Relaxed structures: Cr3N2

One point defect at a time was put into Cr3N2: N vacancy; Cr vacancy; C interstitial. The perfect cell has 40 atoms. Its lattice was held, and the atoms relaxed.

A neutral N vacancy in Cr3N2 (R-3c), 40-atom cell, relaxed in PBEsol:
{"group": "R3", "cell": {"a": 9.309, "c": 14.105}, "sites": [["Cr", "9b", 0.0009, 0.1621, 0.2503], ["Cr", "9b", 0.0036, 0.6746, 0.5847], ["Cr", "9b", 0.0042, 0.1641, 0.5874], ["Cr", "9b", 0.0046, 0.3355, 0.0823], ["Cr", "9b", 0.0066, 0.8349, 0.0826], ["Cr", "9b", 0.1647, 0.1602, 0.7469], ["Cr", "9b", 0.1662, 0.6711, 0.0839], ["Cr", "9b", 0.1689, 0.007, 0.9161], ["N", "3a", 0, 0, 0.1593], ["N", "3a", 0, 0, 0.3415], ["N", "3a", 0, 0, 0.8346], ["N", "9b", 0.0015, 0.5001, 0.6581], ["N", "9b", 0.0038, 0.5025, 0.3414], ["N", "9b", 0.1667, 0.3339, 0.4938], ["N", "9b", 0.1671, 0.336, 0.1742]]}

A neutral Cr vacancy in Cr3N2 (R-3c), 40-atom cell, spin-polarized, relaxed in PBEsol (doubtful):
{"group": "C2", "cell": {"a": 10.831, "b": 9.309, "c": 7.141, "beta": 101.43}, "sites": [["Cr", "2a", 0, 0.0881, 0], ["Cr", "2b", 0, 0.4124, 0.5], ["Cr", "2b", 0, 0.9111, 0.5], ["Cr", "4c", 0.0806, 0.6709, 0.6635], ["Cr", "4c", 0.0807, 0.8289, 0.1569], ["Cr", "4c", 0.0808, 0.1691, 0.6621], ["Cr", "4c", 0.0829, 0.3295, 0.1627], ["Cr", "4c", 0.1682, 0.4197, 0.8414], ["Cr", "4c", 0.1693, 0.081, 0.3361], ["Cr", "4c", 0.1704, 0.5787, 0.3379], ["Cr", "4c", 0.1707, 0.9209, 0.8357], ["Cr", "4c", 0.2455, 0.6617, 0.0059], ["Cr", "4c", 0.2495, 0.3374, 0.5025], ["N", "4c", 0.0905, 0.2495, 0.4099], ["N", "4c", 0.0907, 0.7485, 0.4065], ["N", "4c", 0.0914, 0.2497, 0.9102], ["N", "4c", 0.0932, 0.7541, 0.9075], ["N", "4c", 0.1585, 0.0001, 0.5862], ["N", "4c", 0.1586, 0.5004, 0.5943], ["N", "4c", 0.1594, 0.0016, 0.0885], ["N", "4c", 0.1599, 0.4986, 0.0928]]}

A neutral C interstitial in Cr3N2 (R-3c), 40-atom cell, relaxed in PBEsol:
{"group": "R-3", "cell": {"a": 9.309, "c": 14.105}, "sites": [["C", "3a", 0, 0, 0], ["Cr", "18f", 0.0005, 0.8367, 0.2519], ["Cr", "18f", 0.0022, 0.3384, 0.2508], ["Cr", "18f", 0.0034, 0.1683, 0.0856], ["Cr", "18f", 0.0049, 0.8321, 0.5831], ["N", "6c", 0, 0, 0.1673], ["N", "6c", 0, 0, 0.3428], ["N", "18f", 0.0004, 0.5006, 0.8402], ["N", "18f", 0.0018, 0.5021, 0.3409]]}
